Relaxed structures: ScZrSnC

Films of ScZrSnC with (11-20) faces were cut to different thicknesses. Each has the bulk's composition, and bare surfaces. The in-plane lattice was held at the bulk's, and all atoms relaxed.

ScZrSnC (P-6m2), relaxed in r2SCAN+D3(BJ)-ATM:
{"group": "P-6m2", "cell": {"a": 3.361, "c": 14.668}, "sites": [["C", "2i", "2/3", "1/3", 0.2478], ["Sc", "2g", 0, 0, 0.3328], ["Sn", "1a", 0, 0, 0], ["Sn", "1d", "1/3", "2/3", 0.5], ["Zr", "2h", "1/3", "2/3", 0.1656]]}

The (11-20) surface of ScZrSnC (P-6m2), 5.0 Å film, relaxed in r2SCAN:
24
Lattice="14.7202 0 0 0 5.8414 0 0 0 16.336" pbc="T T F"
Zr 2.499 0.808 6.626
Zr 12.221 0.808 6.626
Sn 7.36 1.293 6.638
Sn 0 2.557 6.614
Sc 4.917 3.106 6.568
Sc 9.803 3.106 6.568
C 3.635 4.857 6.638
C 11.086 4.857 6.638
Sc 4.988 0.023 8.168
Sc 9.732 0.023 8.168
C 3.716 1.972 8.168
C 11.004 1.972 8.168
Zr 2.425 3.886 8.168
Zr 12.295 3.886 8.168
Sn 7.36 3.981 8.168
Sn 0 5.729 8.168
Zr 2.499 0.808 9.71
Zr 12.221 0.808 9.71
Sn 7.36 1.293 9.698
Sn 0 2.557 9.722
C 3.635 4.857 9.698
C 11.086 4.857 9.698
Sc 4.917 3.106 9.768
Sc 9.803 3.106 9.768

The (11-20) surface of ScZrSnC (P-6m2), 5.0 Å film, relaxed in PBEsol:
24
Lattice="14.639 0 0 0 5.7787 0 0 0 16.336" pbc="T T F"
Zr 2.493 0.822 6.619
Zr 12.146 0.822 6.619
Sn 0 2.553 6.625
Sc 4.876 3.056 6.58
Sc 9.763 3.056 6.58
Sn 7.319 1.251 6.659
C 3.609 4.807 6.654
C 11.03 4.807 6.654
Sc 4.945 0.012 8.168
Sc 9.694 0.012 8.168
C 3.679 1.936 8.168
C 10.96 1.936 8.168
Zr 2.396 3.846 8.168
Zr 12.243 3.846 8.168
Sn 7.319 3.944 8.168
Sn 0 5.686 8.168
Zr 2.493 0.822 9.717
Zr 12.146 0.822 9.717
Sn 7.319 1.251 9.677
Sn 0 2.553 9.711
C 3.609 4.807 9.682
C 11.03 4.807 9.682
Sc 4.876 3.056 9.756
Sc 9.763 3.056 9.756

The (11-20) surface of ScZrSnC (P-6m2), 5.0 Å film, relaxed in r2SCAN+D3(BJ)-ATM:
24
Lattice="14.6683 0 0 0 5.8223 0 0 0 16.336" pbc="T T F"
Zr 2.488 0.809 6.621
Zr 12.18 0.809 6.621
Sn 7.334 1.278 6.638
Sn 0 2.562 6.613
Sc 4.901 3.092 6.568
Sc 9.767 3.092 6.568
C 3.621 4.841 6.638
C 11.047 4.841 6.638
Sc 4.97 0.022 8.168
Sc 9.698 0.022 8.168
C 3.701 1.963 8.168
C 10.967 1.963 8.168
Zr 2.412 3.873 8.168
Zr 12.256 3.873 8.168
Sn 7.334 3.965 8.168
Sn 0 5.718 8.168
Zr 2.488 0.809 9.715
Zr 12.18 0.809 9.715
Sn 7.334 1.278 9.698
Sn 0 2.562 9.723
C 3.621 4.841 9.698
C 11.047 4.841 9.698
Sc 4.901 3.092 9.768
Sc 9.767 3.092 9.768

The (11-20) surface of ScZrSnC (P-6m2), 6.7 Å film, relaxed in r2SCAN:
32
Lattice="14.7202 0 0 0 5.8414 0 0 0 18.004" pbc="T T F"
Zr 2.509 0.794 6.56
Zr 12.211 0.794 6.56
Sc 4.887 3.09 6.555
Sc 9.833 3.09 6.555
C 3.666 4.868 6.713
C 11.055 4.868 6.713
Sn 7.36 1.303 6.813
Sn 0 2.586 6.793
Sn 0 5.624 7.769
C 3.653 1.941 8.03
C 11.067 1.941 8.03
Sn 7.36 4.098 7.968
Sc 4.944 0.027 8.204
Sc 9.776 0.027 8.204
Zr 2.413 3.894 8.184
Zr 12.307 3.894 8.184
Zr 2.413 0.973 9.82
Zr 12.307 0.973 9.82
Sc 4.944 2.947 9.8
Sc 9.776 2.947 9.8
Sn 7.36 1.177 10.036
C 3.653 4.861 9.974
C 11.067 4.861 9.974
Sn 0 2.703 10.235
Sn 7.36 4.224 11.191
Sn 0 5.507 11.211
C 3.666 1.947 11.291
C 11.055 1.947 11.291
Sc 4.887 0.169 11.449
Sc 9.833 0.169 11.449
Zr 2.509 3.715 11.444
Zr 12.211 3.715 11.444

The (11-20) surface of ScZrSnC (P-6m2), 6.7 Å film, relaxed in PBEsol:
32
Lattice="14.639 0 0 0 5.7787 0 0 0 18.004" pbc="T T F"
Zr 2.49 0.801 6.583
Zr 12.149 0.801 6.583
Sc 4.857 3.041 6.581
Sc 9.782 3.041 6.581
C 3.642 4.819 6.72
C 10.997 4.819 6.72
Sn 7.319 1.264 6.841
Sn 0 2.581 6.837
Sn 0 5.582 7.841
Sn 7.319 4.046 7.998
C 3.637 1.918 8.053
C 11.002 1.918 8.053
Sc 4.91 0.019 8.215
Sc 9.729 0.019 8.215
Zr 2.404 3.854 8.194
Zr 12.235 3.854 8.194
Zr 2.404 0.964 9.81
Zr 12.235 0.964 9.81
Sc 4.91 2.909 9.789
Sc 9.729 2.909 9.789
Sn 7.319 1.157 10.006
C 3.637 4.807 9.951
C 11.002 4.807 9.951
Sn 0 2.693 10.163
Sn 7.319 4.154 11.163
Sn 0 5.47 11.167
C 3.642 1.93 11.284
C 10.997 1.93 11.284
Sc 4.857 0.151 11.423
Sc 9.782 0.151 11.423
Zr 2.49 3.69 11.421
Zr 12.149 3.69 11.421

The (11-20) surface of ScZrSnC (P-6m2), 6.7 Å film, relaxed in r2SCAN+D3(BJ)-ATM:
32
Lattice="14.6683 0 0 0 5.8223 0 0 0 18.004" pbc="T T F"
Zr 2.5 0.795 6.552
Zr 12.168 0.795 6.552
Sc 4.87 3.075 6.552
Sc 9.798 3.075 6.552
C 3.652 4.852 6.714
C 11.016 4.852 6.714
Sn 7.334 1.288 6.813
Sn 0 2.589 6.78
Sn 0 5.619 7.782
C 3.638 1.933 8.034
C 11.03 1.933 8.034
Sn 7.334 4.078 7.972
Sc 4.928 0.025 8.207
Sc 9.74 0.025 8.207
Zr 2.401 3.881 8.184
Zr 12.268 3.881 8.184
Zr 2.401 0.97 9.82
Zr 12.268 0.97 9.82
Sc 4.928 2.936 9.797
Sc 9.74 2.936 9.797
Sn 7.334 1.167 10.032
C 3.638 4.844 9.97
C 11.03 4.844 9.97
Sn 0 2.708 10.222
Sn 7.334 4.199 11.191
Sn 0 5.5 11.224
C 3.652 1.94 11.29
C 11.016 1.94 11.29
Sc 4.87 0.164 11.452
Sc 9.798 0.164 11.452
Zr 2.5 3.707 11.452
Zr 12.168 3.707 11.452

The (11-20) surface of ScZrSnC (P-6m2), 8.3 Å film, relaxed in r2SCAN:
40
Lattice="14.7202 0 0 0 5.8414 0 0 0 19.672" pbc="T T F"
Sn 0 2.674 6.509
Zr 2.48 0.799 6.557
Zr 12.24 0.799 6.557
Sn 7.36 1.285 6.568
Sc 4.913 3.099 6.559
Sc 9.807 3.099 6.559
C 3.664 4.878 6.668
C 11.056 4.878 6.668
Sn 0 5.766 7.931
C 3.649 1.943 8.042
C 11.071 1.943 8.042
Zr 2.419 3.88 8.146
Zr 12.301 3.88 8.146
Sc 4.934 0.024 8.192
Sc 9.786 0.024 8.192
Sn 7.36 3.933 8.171
Zr 2.381 0.92 9.836
Zr 12.339 0.92 9.836
Sn 7.36 1.112 9.836
Sn 0 2.84 9.836
Sc 4.856 2.897 9.836
Sc 9.864 2.897 9.836
C 3.618 4.849 9.836
C 11.103 4.849 9.836
Sc 4.934 0.024 11.48
Sc 9.786 0.024 11.48
Zr 2.419 3.88 11.526
Sn 7.36 3.933 11.501
Zr 12.301 3.88 11.526
C 3.649 1.943 11.63
C 11.071 1.943 11.63
Sn 0 5.766 11.741
C 3.664 4.878 13.004
C 11.056 4.878 13.004
Zr 2.48 0.799 13.115
Zr 12.24 0.799 13.115
Sn 7.36 1.285 13.104
Sc 4.913 3.099 13.113
Sc 9.807 3.099 13.113
Sn 0 2.674 13.163

The (11-20) surface of ScZrSnC (P-6m2), 8.3 Å film, relaxed in PBEsol:
40
Lattice="14.639 0 0 0 5.7787 0 0 0 19.672" pbc="T T F"
Zr 2.462 0.807 6.581
Zr 12.177 0.807 6.581
Sn 7.319 1.221 6.645
Sn 0 2.667 6.566
Sc 4.868 3.047 6.59
Sc 9.771 3.047 6.59
C 3.637 4.827 6.688
C 11.002 4.827 6.688
Sn 0 5.711 7.973
C 3.625 1.917 8.078
C 11.013 1.917 8.078
Sc 4.891 0.017 8.209
Sc 9.748 0.017 8.209
Zr 2.402 3.844 8.165
Zr 12.237 3.844 8.165
Sn 7.319 3.92 8.167
Zr 2.37 0.924 9.836
Zr 12.269 0.924 9.836
Sn 7.319 1.054 9.836
Sn 0 2.833 9.836
Sc 4.837 2.869 9.836
Sc 9.802 2.869 9.836
C 3.6 4.799 9.836
C 11.039 4.799 9.836
Sc 4.891 0.017 11.463
Sc 9.748 0.017 11.463
Zr 2.402 3.844 11.507
Zr 12.237 3.844 11.507
Sn 7.319 3.92 11.505
C 3.625 1.917 11.594
C 11.013 1.917 11.594
Sn 0 5.711 11.699
Sn 7.319 1.221 13.027
C 3.637 4.827 12.984
C 11.002 4.827 12.984
Zr 2.462 0.807 13.091
Zr 12.177 0.807 13.091
Sn 0 2.667 13.106
Sc 4.868 3.047 13.082
Sc 9.771 3.047 13.082

The (11-20) surface of ScZrSnC (P-6m2), 8.3 Å film, relaxed in r2SCAN+D3(BJ)-ATM:
40
Lattice="14.6683 0 0 0 5.8223 0 0 0 19.672" pbc="T T F"
Sn 0 2.671 6.514
Zr 2.471 0.8 6.554
Zr 12.197 0.8 6.554
Sn 7.334 1.266 6.577
Sc 4.9 3.086 6.562
Sc 9.768 3.086 6.562
C 3.651 4.862 6.671
C 11.017 4.862 6.671
Sn 0 5.754 7.942
C 3.637 1.935 8.047
C 11.032 1.935 8.047
Zr 2.407 3.868 8.148
Zr 12.261 3.868 8.148
Sc 4.92 0.023 8.195
Sc 9.749 0.023 8.195
Sn 7.334 3.92 8.175
Zr 2.372 0.92 9.836
Zr 12.297 0.92 9.836
Sn 7.334 1.101 9.836
Sn 0 2.837 9.836
Sc 4.843 2.889 9.836
Sc 9.825 2.889 9.836
C 3.606 4.834 9.836
C 11.062 4.834 9.836
Sc 4.92 0.023 11.477
Sc 9.749 0.023 11.477
Zr 2.407 3.868 11.524
Sn 7.334 3.92 11.497
Zr 12.261 3.868 11.524
C 3.637 1.935 11.625
C 11.032 1.935 11.625
Sn 0 5.754 11.73
C 3.651 4.862 13.001
C 11.017 4.862 13.001
Zr 2.471 0.8 13.118
Zr 12.197 0.8 13.118
Sn 7.334 1.266 13.095
Sc 4.9 3.086 13.11
Sc 9.768 3.086 13.11
Sn 0 2.671 13.158
